Orthorhombic LaYAl2O6 from first principles

The starting structure is that of LaAlO3 (Imma), with 1/2 of the La replaced by Y in one ordered arrangement.

How was it computed?
We optimised the atoms and lattice with plane-wave PBE in VASP, keeping the symmetry. We then ran G0W0@PBE (VASP) on the result. For comparison we relaxed it with the machine-learned potential MACE-MPA-0.

Computing times, on virtual CPUs of a shared server
Method | k-points | One run
PBE (VASP) | 7×7×7 | not given
r2SCAN (GPAW) | 7×7×7 | 49 min on 4 CPUs
HSE06@PBE (GPAW) | 4×4×4 | 7.2 min on 4 CPUs
G0W0@PBE (VASP) | 3×3×3 | not given
MACE-MPA-0 | n/a | under 1 s on 1 CPU
One run is the wall time to compute the 10-atom cell from scratch, at fixed geometry with those k-points, plus any analysis of its bands, orbitals and charges, which differs between methods.

The G0W0@PBE gap is rough, as its k-mesh is coarse.

Where are the atoms?
The crystal is orthorhombic (Imm2). Its primitive cell in extended XYZ format, in Å:
10
Lattice="2.6703 -3.7762 2.6791 -2.6703 3.7762 2.6791 -2.6703 -3.7762 -2.6791" pbc="T T T"
O -1.383 1.58 1.393
O -1.287 -2.196 -1.286
O -1.383 -1.58 1.393
O -1.287 -5.356 -1.286
O 0 -3.776 2.21
O 0 0 3.012
Al -2.67 -1.892 -0.002
Al 0 -1.884 2.677
Y -2.67 0 2.593
La 0 0 0.012

What does the calculation predict?
Property | PBE | G0W0@PBE | MACE-MPA-0
Band gap (eV) | 4.18 | 6.07 | n/a
Formation energy (eV/atom) | −3.302 | n/a | −3.444
Volume per atom (Å³) | 10.81 | n/a | 10.84
Bulk modulus (GPa) | 183 | n/a | 187
Harmonic-mean electron mass (m_e) | 0.836 | n/a | n/a

In PBE the gap is direct; the valence edge is mainly O p; the conduction edge is mainly Y d and La d.

What is known of its stability?
At 0 K, PBE finds no imaginary vibration at the zone centre, though MACE-MPA-0 finds it unstable, with imaginary vibration in a supercell of 80 atoms (down to 91i cm⁻¹).